Relaxed structures: SrAlGaB2O7

Biaxial strain was applied to SrAlGaB2O7 in the (0001) plane. Positive strain is tensile. The atoms and the rest of the lattice relaxed, so that the only stress is the imposed one.

SrAlGaB2O7 (R3), relaxed in HSE06 (our DFT code):
{"group": "R3", "cell": {"a": 4.919, "c": 24.591}, "sites": [["Al", "3a", 0, 0, 0.5703], ["B", "3a", 0, 0, 0.265], ["B", "3a", 0, 0, 0.7344], ["Ga", "3a", 0, 0, 0.4313], ["O", "3a", 0, 0, 0.5023], ["O", "9b", 0.0296, 0.6046, 0.9342], ["O", "9b", 0.0747, 0.7025, 0.3985], ["Sr", "3a", 0, 0, 0.9984]]}

SrAlGaB2O7 (R3), relaxed in optPBE-vdW (VASP):
{"group": "R3", "cell": {"a": 4.967, "c": 24.769}, "sites": [["Al", "3a", 0, 0, 0.5706], ["B", "3a", 0, 0, 0.2652], ["B", "3a", 0, 0, 0.7343], ["Ga", "3a", 0, 0, 0.4312], ["O", "3a", 0, 0, 0.5024], ["O", "9b", 0.0294, 0.6051, 0.9345], ["O", "9b", 0.072, 0.6985, 0.3983], ["Sr", "3a", 0, 0, 0.9982]]}

SrAlGaB2O7 (R3), relaxed in r2SCAN0 (our DFT code):
{"group": "R3", "cell": {"a": 4.899, "c": 24.398}, "sites": [["Al", "3a", 0, 0, 0.5705], ["B", "3a", 0, 0, 0.2654], ["B", "3a", 0, 0, 0.7341], ["Ga", "3a", 0, 0, 0.431], ["O", "3a", 0, 0, 0.5022], ["O", "9b", 0.0289, 0.6027, 0.9345], ["O", "9b", 0.0756, 0.7042, 0.3983], ["Sr", "3a", 0, 0, 0.9983]]}

SrAlGaB2O7 (R3), relaxed in optB88-vdW (CP2K):
{"group": "R3", "cell": {"a": 4.955, "c": 24.618}, "sites": [["Al", "3a", 0, 0, 0.5709], ["B", "3a", 0, 0, 0.2655], ["B", "3a", 0, 0, 0.734], ["Ga", "3a", 0, 0, 0.4308], ["O", "3a", 0, 0, 0.5027], ["O", "9b", 0.0281, 0.6025, 0.9348], ["O", "9b", 0.07, 0.6959, 0.398], ["Sr", "3a", 0, 0, 0.9978]]}

SrAlGaB2O7 (R3), -3% biaxial strain in the (0001) plane, relaxed in HSE06 (our DFT code):
{"group": "R3", "cell": {"a": 4.771, "c": 25.266}, "sites": [["Al", "3a", 0, 0, 0.5686], ["B", "3a", 0, 0, 0.2638], ["B", "3a", 0, 0, 0.7354], ["Ga", "3a", 0, 0, 0.4334], ["O", "3a", 0, 0, 0.5023], ["O", "9b", 0.0286, 0.6218, 0.9328], ["O", "9b", 0.0607, 0.6901, 0.3998], ["Sr", "3a", 0, 0, 0.9987]]}

SrAlGaB2O7 (R3), -3% biaxial strain in the (0001) plane, relaxed in PBEsol (our DFT code):
{"group": "R3", "cell": {"a": 4.772, "c": 25.194}, "sites": [["Al", "3a", 0, 0, 0.5688], ["B", "3a", 0, 0, 0.2643], ["B", "3a", 0, 0, 0.7351], ["Ga", "3a", 0, 0, 0.4329], ["O", "3a", 0, 0, 0.5022], ["O", "9b", 0.0286, 0.6257, 0.9332], ["O", "9b", 0.0568, 0.6861, 0.3995], ["Sr", "3a", 0, 0, 0.9987]]}

SrAlGaB2O7 (R3), -3% biaxial strain in the (0001) plane, relaxed in r2SCAN (our DFT code):
{"group": "R3", "cell": {"a": 4.774, "c": 25.217}, "sites": [["Al", "3a", 0, 0, 0.4313], ["B", "3a", 0, 0, 0.2646], ["B", "3a", 0, 0, 0.7361], ["Ga", "3a", 0, 0, 0.5669], ["O", "3a", 0, 0, 0.4977], ["O", "9b", 0.0228, 0.7264, 0.2669], ["O", "9b", 0.073, 0.7114, 0.4005], ["Sr", "3a", 0, 0, 0.0013]]}

SrAlGaB2O7 (R3), -3% biaxial strain in the (0001) plane, relaxed in r2SCAN0 (our DFT code):
{"group": "R3", "cell": {"a": 4.752, "c": 25.101}, "sites": [["Al", "3a", 0, 0, 0.5686], ["B", "3a", 0, 0, 0.2639], ["B", "3a", 0, 0, 0.7354], ["Ga", "3a", 0, 0, 0.4332], ["O", "3a", 0, 0, 0.5023], ["O", "9b", 0.0281, 0.6207, 0.9329], ["O", "9b", 0.0612, 0.6913, 0.3998], ["Sr", "3a", 0, 0, 0.9987]]}

SrAlGaB2O7 (R3), -1.5% biaxial strain in the (0001) plane, relaxed in HSE06 (our DFT code):
{"group": "R3", "cell": {"a": 4.845, "c": 24.924}, "sites": [["Al", "3a", 0, 0, 0.5695], ["B", "3a", 0, 0, 0.2644], ["B", "3a", 0, 0, 0.7349], ["Ga", "3a", 0, 0, 0.4323], ["O", "3a", 0, 0, 0.5023], ["O", "9b", 0.029, 0.6132, 0.9335], ["O", "9b", 0.0677, 0.6964, 0.3991], ["Sr", "3a", 0, 0, 0.9986]]}

SrAlGaB2O7 (R3), -1.5% biaxial strain in the (0001) plane, relaxed in PBEsol (our DFT code):
{"group": "R3", "cell": {"a": 4.846, "c": 24.836}, "sites": [["Al", "3a", 0, 0, 0.4303], ["B", "3a", 0, 0, 0.2655], ["B", "3a", 0, 0, 0.735], ["Ga", "3a", 0, 0, 0.5682], ["O", "3a", 0, 0, 0.4979], ["O", "9b", 0.0256, 0.7305, 0.2679], ["O", "9b", 0.0786, 0.7163, 0.3993], ["Sr", "3a", 0, 0, 0.0015]]}

SrAlGaB2O7 (R3), -1.5% biaxial strain in the (0001) plane, relaxed in r2SCAN (our DFT code):
{"group": "R3", "cell": {"a": 4.848, "c": 24.858}, "sites": [["Al", "3a", 0, 0, 0.4304], ["B", "3a", 0, 0, 0.2652], ["B", "3a", 0, 0, 0.7353], ["Ga", "3a", 0, 0, 0.5679], ["O", "3a", 0, 0, 0.4978], ["O", "9b", 0.0292, 0.7336, 0.2676], ["O", "9b", 0.0823, 0.7204, 0.3996], ["Sr", "3a", 0, 0, 0.0015]]}

SrAlGaB2O7 (R3), -1.5% biaxial strain in the (0001) plane, relaxed in r2SCAN0 (our DFT code):
{"group": "R3", "cell": {"a": 4.825, "c": 24.745}, "sites": [["Al", "3a", 0, 0, 0.4304], ["B", "3a", 0, 0, 0.2653], ["B", "3a", 0, 0, 0.7353], ["Ga", "3a", 0, 0, 0.5679], ["O", "3a", 0, 0, 0.4978], ["O", "9b", 0.0312, 0.7351, 0.2676], ["O", "9b", 0.0834, 0.7216, 0.3996], ["Sr", "3a", 0, 0, 0.0015]]}

SrAlGaB2O7 (R3), +1.5% biaxial strain in the (0001) plane, relaxed in HSE06 (our DFT code):
{"group": "R3", "cell": {"a": 4.993, "c": 24.28}, "sites": [["Al", "3a", 0, 0, 0.5712], ["B", "3a", 0, 0, 0.2655], ["B", "3a", 0, 0, 0.7339], ["Ga", "3a", 0, 0, 0.4304], ["O", "3a", 0, 0, 0.5022], ["O", "9b", 0.0302, 0.596, 0.9348], ["O", "9b", 0.0815, 0.7084, 0.398], ["Sr", "3a", 0, 0, 0.9983]]}

SrAlGaB2O7 (R3), +1.5% biaxial strain in the (0001) plane, relaxed in PBEsol (our DFT code):
{"group": "R3", "cell": {"a": 4.993, "c": 24.155}, "sites": [["Al", "3a", 0, 0, 0.5716], ["B", "3a", 0, 0, 0.2662], ["B", "3a", 0, 0, 0.7334], ["Ga", "3a", 0, 0, 0.4297], ["O", "3a", 0, 0, 0.502], ["O", "9b", 0.0301, 0.6, 0.9354], ["O", "9b", 0.0774, 0.704, 0.3975], ["Sr", "3a", 0, 0, 0.9982]]}

SrAlGaB2O7 (R3), +1.5% biaxial strain in the (0001) plane, relaxed in r2SCAN (our DFT code):
{"group": "R3", "cell": {"a": 4.995, "c": 24.18}, "sites": [["Al", "3a", 0, 0, 0.4285], ["B", "3a", 0, 0, 0.2663], ["B", "3a", 0, 0, 0.734], ["Ga", "3a", 0, 0, 0.57], ["O", "3a", 0, 0, 0.4979], ["O", "9b", 0.0395, 0.6255, 0.9356], ["O", "9b", 0.1013, 0.7383, 0.3982], ["Sr", "3a", 0, 0, 0.0019]]}

SrAlGaB2O7 (R3), +1.5% biaxial strain in the (0001) plane, relaxed in r2SCAN0 (our DFT code):
{"group": "R3", "cell": {"a": 4.972, "c": 24.074}, "sites": [["Al", "3a", 0, 0, 0.4286], ["B", "3a", 0, 0, 0.2664], ["B", "3a", 0, 0, 0.7341], ["Ga", "3a", 0, 0, 0.57], ["O", "3a", 0, 0, 0.4979], ["O", "9b", 0.039, 0.623, 0.9356], ["O", "9b", 0.1025, 0.7397, 0.3982], ["Sr", "3a", 0, 0, 0.0019]]}

SrAlGaB2O7 (R3), +3% biaxial strain in the (0001) plane, relaxed in HSE06 (our DFT code):
{"group": "R3", "cell": {"a": 5.066, "c": 23.994}, "sites": [["Al", "3a", 0, 0, 0.572], ["B", "3a", 0, 0, 0.2659], ["B", "3a", 0, 0, 0.7336], ["Ga", "3a", 0, 0, 0.4295], ["O", "3a", 0, 0, 0.5022], ["O", "9b", 0.0309, 0.5874, 0.9353], ["O", "9b", 0.0881, 0.714, 0.3976], ["Sr", "3a", 0, 0, 0.9982]]}

SrAlGaB2O7 (R3), +3% biaxial strain in the (0001) plane, relaxed in PBEsol (our DFT code):
{"group": "R3", "cell": {"a": 5.067, "c": 23.851}, "sites": [["Al", "3a", 0, 0, 0.4275], ["B", "3a", 0, 0, 0.267], ["B", "3a", 0, 0, 0.7333], ["Ga", "3a", 0, 0, 0.5712], ["O", "3a", 0, 0, 0.498], ["O", "9b", 0.0411, 0.624, 0.9363], ["O", "9b", 0.1056, 0.7415, 0.3974], ["Sr", "3a", 0, 0, 0.0019]]}

SrAlGaB2O7 (R3), +3% biaxial strain in the (0001) plane, relaxed in r2SCAN (our DFT code):
{"group": "R3", "cell": {"a": 5.069, "c": 23.879}, "sites": [["Al", "3a", 0, 0, 0.4277], ["B", "3a", 0, 0, 0.2667], ["B", "3a", 0, 0, 0.7336], ["Ga", "3a", 0, 0, 0.571], ["O", "3a", 0, 0, 0.4979], ["O", "9b", 0.0405, 0.6199, 0.936], ["O", "9b", 0.1108, 0.7472, 0.3976], ["Sr", "3a", 0, 0, 0.002]]}

SrAlGaB2O7 (R3), +3% biaxial strain in the (0001) plane, relaxed in optPBE-vdW (VASP):
{"group": "R3", "cell": {"a": 5.116, "c": 24.145}, "sites": [["Al", "3a", 0, 0, 0.4277], ["B", "3a", 0, 0, 0.2664], ["B", "3a", 0, 0, 0.7339], ["Ga", "3a", 0, 0, 0.5708], ["O", "3a", 0, 0, 0.4977], ["O", "9b", 0.0418, 0.7509, 0.2693], ["O", "9b", 0.1089, 0.7447, 0.3978], ["Sr", "3a", 0, 0, 0.0021]]}

SrAlGaB2O7 (R3), +3% biaxial strain in the (0001) plane, relaxed in r2SCAN0 (our DFT code):
{"group": "R3", "cell": {"a": 5.046, "c": 23.779}, "sites": [["Al", "3a", 0, 0, 0.5723], ["B", "3a", 0, 0, 0.2664], ["B", "3a", 0, 0, 0.7333], ["Ga", "3a", 0, 0, 0.4291], ["O", "3a", 0, 0, 0.5021], ["O", "9b", 0.0302, 0.5847, 0.9357], ["O", "9b", 0.0893, 0.7161, 0.3973], ["Sr", "3a", 0, 0, 0.998]]}

SrAlGaB2O7 (R3), +3% biaxial strain in the (0001) plane, relaxed in optB88-vdW (CP2K):
{"group": "R3", "cell": {"a": 5.104, "c": 23.988}, "sites": [["Al", "3a", 0, 0, 0.4275], ["B", "3a", 0, 0, 0.2666], ["B", "3a", 0, 0, 0.7337], ["Ga", "3a", 0, 0, 0.5712], ["O", "3a", 0, 0, 0.4975], ["O", "9b", 0.0374, 0.7476, 0.2694], ["O", "9b", 0.1105, 0.7475, 0.3976], ["Sr", "3a", 0, 0, 0.0025]]}

SrAlGaB2O7 (R3), +3% biaxial strain in the (0001) plane, other dimensions held, relaxed in HSE06 (our DFT code):
{"group": "R3", "cell": {"a": 5.066, "c": 24.592}, "sites": [["Al", "3a", 0, 0, 0.5709], ["B", "3a", 0, 0, 0.2651], ["B", "3a", 0, 0, 0.7343], ["Ga", "3a", 0, 0, 0.4308], ["O", "3a", 0, 0, 0.5023], ["O", "9b", 0.0305, 0.588, 0.9344], ["O", "9b", 0.089, 0.7161, 0.3983], ["Sr", "3a", 0, 0, 0.9987]]}

SrAlGaB2O7 (R3), +3% biaxial strain in the (0001) plane, other dimensions held, relaxed in PBEsol (our DFT code):
{"group": "R3", "cell": {"a": 5.067, "c": 24.487}, "sites": [["Al", "3a", 0, 0, 0.4287], ["B", "3a", 0, 0, 0.2663], ["B", "3a", 0, 0, 0.7341], ["Ga", "3a", 0, 0, 0.5698], ["O", "3a", 0, 0, 0.4979], ["O", "9b", 0.0397, 0.6216, 0.9356], ["O", "9b", 0.1045, 0.7408, 0.3983], ["Sr", "3a", 0, 0, 0.0014]]}

SrAlGaB2O7 (R3), +3% biaxial strain in the (0001) plane, other dimensions held, relaxed in r2SCAN (our DFT code):
{"group": "R3", "cell": {"a": 5.069, "c": 24.509}, "sites": [["Al", "3a", 0, 0, 0.4288], ["B", "3a", 0, 0, 0.2661], ["B", "3a", 0, 0, 0.7344], ["Ga", "3a", 0, 0, 0.5695], ["O", "3a", 0, 0, 0.4978], ["O", "9b", 0.0391, 0.6175, 0.9354], ["O", "9b", 0.1092, 0.746, 0.3986], ["Sr", "3a", 0, 0, 0.0015]]}

SrAlGaB2O7 (R3), +3% biaxial strain in the (0001) plane, other dimensions held, relaxed in r2SCAN0 (our DFT code):
{"group": "R3", "cell": {"a": 5.046, "c": 24.399}, "sites": [["Al", "3a", 0, 0, 0.5711], ["B", "3a", 0, 0, 0.2655], ["B", "3a", 0, 0, 0.7339], ["Ga", "3a", 0, 0, 0.4305], ["O", "3a", 0, 0, 0.5022], ["O", "9b", 0.0298, 0.5859, 0.9347], ["O", "9b", 0.0904, 0.7184, 0.398], ["Sr", "3a", 0, 0, 0.9985]]}
